Relaxed structures: PuIn2

Biaxial strain was applied to PuIn2 in the (100) plane. Positive strain is tensile. The atoms and the rest of the lattice relaxed, so that the only stress is the imposed one.

PuIn2 (Cmmm), spin-polarized, not the ground state, relaxed in PBEsol (VASP):
{"group": "Cmmm", "cell": {"a": 5.073, "b": 8.818, "c": 3.151}, "sites": [["In", "4j", 0, 0.3324, 0.5], ["Pu", "2a", 0, 0, 0]]}

PuIn2 (Cmmm), +0.75% biaxial strain in the (100) plane, spin-polarized, not the ground state, relaxed in PBEsol (VASP):
{"group": "Cmmm", "cell": {"a": 5.043, "b": 8.885, "c": 3.175}, "sites": [["In", "4j", 0, 0.3326, 0.5], ["Pu", "2a", 0, 0, 0]]}

PuIn2 (Cmmm), +1.5% biaxial strain in the (100) plane, spin-polarized, not the ground state, relaxed in PBEsol (VASP):
{"group": "Cmmm", "cell": {"a": 5.014, "b": 8.951, "c": 3.199}, "sites": [["In", "4j", 0, 0.3329, 0.5], ["Pu", "2a", 0, 0, 0]]}

PuIn2 (Cmmm), +1.5% biaxial strain in the (100) plane, spin-polarized, not the ground state, relaxed in r2SCAN (VASP) (doubtful: it relaxed to a cell whose proportions differ from the given one's by over 8%):
{"group": "Cmmm", "cell": {"a": 4.97, "b": 8.828, "c": 3.614}, "sites": [["In", "4j", 0, 0.3335, 0.5], ["Pu", "2a", 0, 0, 0]]}

PuIn2 (Cmmm), +2.25% biaxial strain in the (100) plane, spin-polarized, not the ground state, relaxed in PBEsol (VASP):
{"group": "Cmmm", "cell": {"a": 4.985, "b": 9.017, "c": 3.222}, "sites": [["In", "4j", 0, 0.3331, 0.5], ["Pu", "2a", 0, 0, 0]]}

PuIn2 (Cmmm), +2.25% biaxial strain in the (100) plane, spin-polarized, not the ground state, relaxed in r2SCAN (VASP) (doubtful: it relaxed to a cell whose proportions differ from the given one's by over 8%):
{"group": "Cmmm", "cell": {"a": 4.938, "b": 8.893, "c": 3.64}, "sites": [["In", "4j", 0, 0.3342, 0.5], ["Pu", "2a", 0, 0, 0]]}

PuIn2 (Cmmm), +2.25% biaxial strain in the (100) plane, other dimensions held, spin-polarized, not the ground state, relaxed in PBEsol (VASP):
{"group": "Cmmm", "cell": {"a": 5.073, "b": 9.017, "c": 3.222}, "sites": [["In", "4j", 0, 0.3327, 0.5], ["Pu", "2a", 0, 0, 0]]}

PuIn2 (Cmmm), +2.25% biaxial strain in the (100) plane, other dimensions held, spin-polarized, not the ground state, relaxed in r2SCAN (VASP) (doubtful: it relaxed to a cell whose proportions differ from the given one's by over 8%):
{"group": "Cmmm", "cell": {"a": 5.028, "b": 8.893, "c": 3.64}, "sites": [["In", "4j", 0, 0.3334, 0.5], ["Pu", "2a", 0, 0, 0]]}
